Relaxed structures: Pb2SeTe

One point defect at a time was put into Pb2SeTe: Pb-on-Se antisite; Se-on-Te antisite. The perfect cell has 32 atoms. Its lattice was held, and the atoms relaxed.

Pb2SeTe (P-1), relaxed in PBEsol:
{"group": "P-1", "cell": {"a": 4.434, "b": 7.661, "c": 7.69, "alpha": 80.54, "beta": 73.24, "gamma": 90.0}, "sites": [["Pb", "1a", 0, 0, 0], ["Pb", "1e", 0.5, 0.5, 0], ["Pb", "2i", 0.256, 0.7288, 0.4881], ["Se", "2i", 0.1193, 0.3728, 0.7634], ["Te", "2i", 0.3687, 0.1229, 0.2644]]}

A neutral Pb-on-Se antisite in Pb2SeTe (P-1), 32-atom cell, spin-polarized, relaxed in PBEsol:
32
Lattice="-7.363 6.651 -0.0113 -6.0359 -2.217 -7.5563 -8.6902 -2.217 7.5338" pbc="T T T"
Te -8.12 0.021 -6.643
Pb -10.175 2.222 -5.541
Se -12.133 0.017 -4.732
Se -12.149 4.43 -4.748
Pb -6.682 0.028 -3.785
Pb -14.032 2.206 -3.803
Se -8.631 -2.246 -2.851
Se -8.625 2.168 -2.811
Pb -10.608 0.035 -2.054
Pb -17.944 2.231 -2.076
Pb -10.593 4.448 -2.067
Te -5.245 -0.013 -0.954
Te -12.614 -2.214 -0.928
Te -12.603 2.222 -0.915
Pb -14.788 4.402 -0.153
Pb -14.704 -0.023 0
Pb -7.37 2.211 -0.045
Te -16.831 2.216 0.874
Te -9.446 4.433 0.929
Te -9.45 -0.023 0.958
Pb -11.51 -2.198 2.045
Pb -11.434 2.163 2.02
Pb -4.104 0.016 2.053
Se -13.484 -0.022 2.805
Pb -13.521 4.434 2.755
Pb -15.421 2.209 3.735
Pb -8.042 0.128 3.823
Se -9.962 -2.228 4.725
Se -9.933 2.239 4.75
Pb -11.932 -0.011 5.504
Te -13.973 2.186 6.613
Pb -8.692 -2.215 7.522

A neutral Se-on-Te antisite in Pb2SeTe (P-1), 32-atom cell, relaxed in PBEsol:
32
Lattice="-7.363 6.651 -0.0113 -6.0359 -2.217 -7.5563 -8.6902 -2.217 7.5338" pbc="T T T"
Te -8.103 -0.048 -6.643
Pb -10.191 2.196 -5.644
Se -12.149 0.008 -4.773
Se -12.133 4.435 -4.768
Pb -6.709 -0.015 -3.782
Pb -14.073 2.22 -3.797
Se -8.632 2.21 -2.885
Se -8.643 -2.268 -2.804
Pb -10.594 0.011 -2.08
Pb -10.597 4.429 -2.087
Pb -18.027 2.144 -2.006
Te -12.61 -2.211 -0.938
Te -5.258 -0.012 -0.935
Te -12.614 2.213 -0.949
Pb -7.307 2.278 -0.059
Pb -7.374 -2.219 -0.012
Pb -14.729 0 -0.011
Te -9.431 0.047 0.892
Te -9.469 4.438 0.904
Te -16.808 2.226 0.969
Pb -11.478 -2.19 2.036
Pb -11.488 2.224 2.025
Pb -4.132 -0.015 2.053
Se -13.489 0.01 2.812
Se -13.471 4.432 2.824
Pb -8.037 0.008 3.761
Pb -15.365 2.225 3.833
Se -9.968 -2.174 4.733
Se -9.942 2.217 4.73
Pb -11.989 0.067 5.528
Se -13.951 2.21 6.594
Pb -15.992 4.376 7.485
